Relaxed structures: RbScTe2

In RbScTe2, a fraction x of the Rb atoms was replaced by K. Every composition used one cell of 12 atoms with 3 of these sites, and the atoms and the lattice relaxed.

RbScTe2 (R3m), relaxed in LDA (CP2K):
{"group": "R3m", "cell": {"a": 4.208, "c": 24.975}, "sites": [["Rb", "3a", 0, 0, 0], ["Sc", "3a", 0, 0, 0.8318], ["Te", "3a", 0, 0, 0.2294], ["Te", "3a", 0, 0, 0.4348]]}

KRb2Sc3Te6 (Cm), relaxed in PBEsol (our DFT code):
{"group": "Cm", "cell": {"a": 7.342, "b": 12.717, "c": 8.695, "beta": 106.36}, "sites": [["K", "2a", 0.0002, 0, 0.0006], ["Rb", "4b", 0.4998, 0.1665, 0.9996], ["Sc", "2a", 0.1691, 0, 0.5055], ["Sc", "4b", 0.1677, 0.333, 0.504], ["Te", "2a", 0.069, 0.5, 0.6966], ["Te", "2a", 0.2724, 0.5, 0.3106], ["Te", "4b", 0.0639, 0.1657, 0.6967], ["Te", "4b", 0.2691, 0.1656, 0.3106]]}

KRb2Sc3Te6 (Cm), relaxed in LDA (CP2K):
{"group": "Cm", "cell": {"a": 7.273, "b": 12.597, "c": 8.583, "beta": 106.42}, "sites": [["K", "2a", 0.0002, 0, 0.0005], ["Rb", "4b", 0.4998, 0.1664, 0.9996], ["Sc", "2a", 0.1693, 0, 0.5057], ["Sc", "4b", 0.1676, 0.333, 0.5039], ["Te", "2a", 0.0699, 0.5, 0.6981], ["Te", "2a", 0.2722, 0.5, 0.3092], ["Te", "4b", 0.0642, 0.1656, 0.6982], ["Te", "4b", 0.2685, 0.1655, 0.3091]]}

K2RbSc3Te6 (Cm), relaxed in PBEsol (our DFT code):
{"group": "Cm", "cell": {"a": 7.326, "b": 12.689, "c": 8.609, "beta": 106.49}, "sites": [["K", "4b", 0.3332, 0.3331, 0.9997], ["Rb", "2a", 0.3337, 0, 0.0007], ["Sc", "2a", 0.1662, 0, 0.4965], ["Sc", "4b", 0.1646, 0.3337, 0.495], ["Te", "2a", 0.0663, 0.5, 0.6921], ["Te", "2a", 0.2705, 0.5, 0.3007], ["Te", "4b", 0.0629, 0.1678, 0.692], ["Te", "4b", 0.2651, 0.1677, 0.3008]]}

KScTe2 (R3m), relaxed in r2SCAN (our DFT code):
{"group": "R3m", "cell": {"a": 4.288, "c": 24.707}, "sites": [["K", "3a", 0, 0, 0], ["Sc", "3a", 0, 0, 0.1682], ["Te", "3a", 0, 0, 0.5671], ["Te", "3a", 0, 0, 0.7687]]}

KScTe2 (R3m), relaxed in PBEsol (our DFT code):
{"group": "R3m", "cell": {"a": 4.219, "c": 24.479}, "sites": [["K", "3a", 0, 0, 0], ["Sc", "3a", 0, 0, 0.1682], ["Te", "3a", 0, 0, 0.5674], ["Te", "3a", 0, 0, 0.7684]]}

KScTe2 (R3m), relaxed in LDA (CP2K):
{"group": "R3m", "cell": {"a": 4.178, "c": 24.084}, "sites": [["K", "3a", 0, 0, 0.0001], ["Sc", "3a", 0, 0, 0.8318], ["Te", "3a", 0, 0, 0.2324], ["Te", "3a", 0, 0, 0.4318]]}
